Computed properties of Sc4IrCu3 (I4/mmm)

Sc4IrCu3 was derived from Sc4CoCu3 (P4/mmm) by replacing Co by Ir, then rearranging the Ir and Cu atoms into a pattern of space group I4/mmm.

r2SCAN: meta-GGA DFT (our DFT code), gave the structure
HSE06: hybrid DFT (our DFT code), at the r2SCAN geometry
PBEsol: plane-wave DFT (our DFT code), relaxed for itself
PET-MAD-S 1.6: machine-learned potential, relaxed for itself

Computing times, on virtual CPUs of a shared AMD EPYC server
Method | k-points | One run
r2SCAN (our DFT code) | 7×7×7 | 2.3 min on 1 CPU
r2SCAN (VASP) | 7×7×7 | not given
PBEsol (our DFT code) | 7×7×7 | 95 s on 1 CPU
r2SCAN+rVV10 (our DFT code) | 7×7×7 | 49 s on 2 CPUs
HSE06 (our DFT code) | 7×7×7 | 75 s on 16 CPUs
HISS (our DFT code) | 7×7×7 | 80 s on 16 CPUs
PET-MAD-S 1.6 | n/a | under 1 s on 1 CPU
One run is the wall time to compute the 16-atom cell from scratch, at fixed geometry with those k-points, plus any analysis of its bands, orbitals and charges, which differs between methods.

HSE06 tends to make a metal's bands too wide and its moments too large, so a GGA is often nearer to measurement. The density of states is a broadened average over interpolated bands, and can be 20% or more from the value at the Fermi level itself. The k-mesh alone can make changes of about 3% in the density of states, so its trend here is hardly resolved.

Method | Formation energy (eV/atom) | Volume per atom (Å³) | Bulk modulus (GPa) | Density of states within 0.4 eV of E_F (states/eV per atom)
r2SCAN | −0.523 | 16.85 | n/a | 0.65
HSE06 | n/a | n/a | n/a | 0.53
PBEsol | −0.475 | 16.45 | 115 | 0.72
PET-MAD-S 1.6 | −0.501 | 16.93 | 95 | n/a

It has no band gap in r2SCAN. It has none in HSE06 or HISS either.

At 0 K, PBEsol finds no imaginary vibration at the zone centre.

The crystal is tetragonal, I4/mmm (No. 139), with a = 4.555 Å, c = 25.991 Å. Its sites are Sc 8g (0, 1/2, 0.0631), 8g (0, 1/2, 0.1869); Ir 4e (0, 0, 0.3747); Cu 4e (0, 0, 0.1247), 2b (0, 0, 1/2), 2a (0, 0, 0), 4e (0, 0, 0.2492).